Relaxed structures: SrCa4Mg

In SrCa4Mg, every Sr atom was replaced by Ba or La. Each began in the structure of SrCa4Mg, and the atoms and the lattice relaxed within its symmetry.

SrCa4Mg (P4/mmm), relaxed in r2SCAN (our DFT code):
{"group": "P4/mmm", "cell": {"a": 4.04, "c": 15.208}, "sites": [["Ca", "2g", 0, 0, 0.3728], ["Ca", "2h", 0.5, 0.5, 0.1959], ["Mg", "1d", 0.5, 0.5, 0.5], ["Sr", "1a", 0, 0, 0]]}

SrCa4Mg (P4/mmm), relaxed in WC (Quantum ESPRESSO):
{"group": "P4/mmm", "cell": {"a": 4.003, "c": 14.671}, "sites": [["Ca", "2g", 0, 0, 0.3705], ["Ca", "2h", 0.5, 0.5, 0.1945], ["Mg", "1d", 0.5, 0.5, 0.5], ["Sr", "1a", 0, 0, 0]]}

SrCa4Mg (P4/mmm), relaxed in GAM (VASP):
{"group": "P4/mmm", "cell": {"a": 4.021, "c": 14.832}, "sites": [["Ca", "2g", 0, 0, 0.3716], ["Ca", "2h", 0.5, 0.5, 0.1974], ["Mg", "1d", 0.5, 0.5, 0.5], ["Sr", "1a", 0, 0, 0]]}

BaCa4Mg (P4/mmm), relaxed in r2SCAN (our DFT code):
{"group": "P4/mmm", "cell": {"a": 4.029, "c": 15.822}, "sites": [["Ba", "1a", 0, 0, 0], ["Ca", "2g", 0, 0, 0.3768], ["Ca", "2h", 0.5, 0.5, 0.2039], ["Mg", "1d", 0.5, 0.5, 0.5]]}

BaCa4Mg (P4/mmm), relaxed in PBEsol (our DFT code):
{"group": "P4/mmm", "cell": {"a": 4.024, "c": 14.871}, "sites": [["Ba", "1a", 0, 0, 0], ["Ca", "2g", 0, 0, 0.374], ["Ca", "2h", 0.5, 0.5, 0.202], ["Mg", "1d", 0.5, 0.5, 0.5]]}

BaCa4Mg (P4/mmm), relaxed in WC (Quantum ESPRESSO):
{"group": "P4/mmm", "cell": {"a": 4.026, "c": 14.877}, "sites": [["Ba", "1a", 0, 0, 0], ["Ca", "2g", 0, 0, 0.3735], ["Ca", "2h", 0.5, 0.5, 0.2013], ["Mg", "1d", 0.5, 0.5, 0.5]]}

BaCa4Mg (P4/mmm), relaxed in GAM (VASP):
{"group": "P4/mmm", "cell": {"a": 4.078, "c": 15.033}, "sites": [["Ba", "1a", 0, 0, 0], ["Ca", "2g", 0, 0, 0.3753], ["Ca", "2h", 0.5, 0.5, 0.2073], ["Mg", "1d", 0.5, 0.5, 0.5]]}

BaCa4Mg (P4/mmm), relaxed in HSE06 (our DFT code) (doubtful: it relaxed to a cell whose proportions differ from the given one's by over 8%):
{"group": "P4/mmm", "cell": {"a": 4.174, "c": 15.012}, "sites": [["Ba", "1a", 0, 0, 0], ["Ca", "2g", 0, 0, 0.3762], ["Ca", "2h", 0.5, 0.5, 0.2054], ["Mg", "1d", 0.5, 0.5, 0.5]]}

LaCa4Mg (P4/mmm), relaxed in PBEsol (our DFT code):
{"group": "P4/mmm", "cell": {"a": 3.73, "c": 15.609}, "sites": [["Ca", "2g", 0, 0, 0.3625], ["Ca", "2h", 0.5, 0.5, 0.1757], ["La", "1a", 0, 0, 0], ["Mg", "1d", 0.5, 0.5, 0.5]]}

LaCa4Mg (P4/mmm), relaxed in WC (Quantum ESPRESSO):
{"group": "P4/mmm", "cell": {"a": 3.734, "c": 15.598}, "sites": [["Ca", "2g", 0, 0, 0.3618], ["Ca", "2h", 0.5, 0.5, 0.1751], ["La", "1a", 0, 0, 0], ["Mg", "1d", 0.5, 0.5, 0.5]]}

LaCa4Mg (P4/mmm), relaxed in GAM (VASP):
{"group": "P4/mmm", "cell": {"a": 3.817, "c": 15.732}, "sites": [["Ca", "2g", 0, 0, 0.3685], ["Ca", "2h", 0.5, 0.5, 0.1859], ["La", "1a", 0, 0, 0], ["Mg", "1d", 0.5, 0.5, 0.5]]}

LaCa4Mg (P4/mmm), relaxed in HSE06 (our DFT code):
{"group": "P4/mmm", "cell": {"a": 3.811, "c": 16.192}, "sites": [["Ca", "2g", 0, 0, 0.3631], ["Ca", "2h", 0.5, 0.5, 0.1784], ["La", "1a", 0, 0, 0], ["Mg", "1d", 0.5, 0.5, 0.5]]}

LaCa4Mg (P4/mmm), held on the lattice of SrCa4Mg, relaxed in r2SCAN (our DFT code):
{"group": "P4/mmm", "cell": {"a": 4.041, "c": 15.182}, "sites": [["Ca", "2g", 0, 0, 0.3675], ["Ca", "2h", 0.5, 0.5, 0.1802], ["La", "1a", 0, 0, 0], ["Mg", "1d", 0.5, 0.5, 0.5]]}

LaCa4Mg (P4/mmm), held on the lattice of SrCa4Mg, relaxed in PBEsol (our DFT code):
{"group": "P4/mmm", "cell": {"a": 4.009, "c": 14.588}, "sites": [["Ca", "2g", 0, 0, 0.3643], ["Ca", "2h", 0.5, 0.5, 0.1759], ["La", "1a", 0, 0, 0], ["Mg", "1d", 0.5, 0.5, 0.5]]}

LaCa4Mg (P4/mmm), held on the lattice of SrCa4Mg, relaxed in WC (Quantum ESPRESSO):
{"group": "P4/mmm", "cell": {"a": 4.004, "c": 14.657}, "sites": [["Ca", "2g", 0, 0, 0.3638], ["Ca", "2h", 0.5, 0.5, 0.1751], ["La", "1a", 0, 0, 0], ["Mg", "1d", 0.5, 0.5, 0.5]]}

LaCa4Mg (P4/mmm), held on the lattice of SrCa4Mg, relaxed in HSE06 (our DFT code):
{"group": "P4/mmm", "cell": {"a": 4.11, "c": 14.92}, "sites": [["Ca", "2g", 0, 0, 0.3679], ["Ca", "2h", 0.5, 0.5, 0.1812], ["La", "1a", 0, 0, 0], ["Mg", "1d", 0.5, 0.5, 0.5]]}
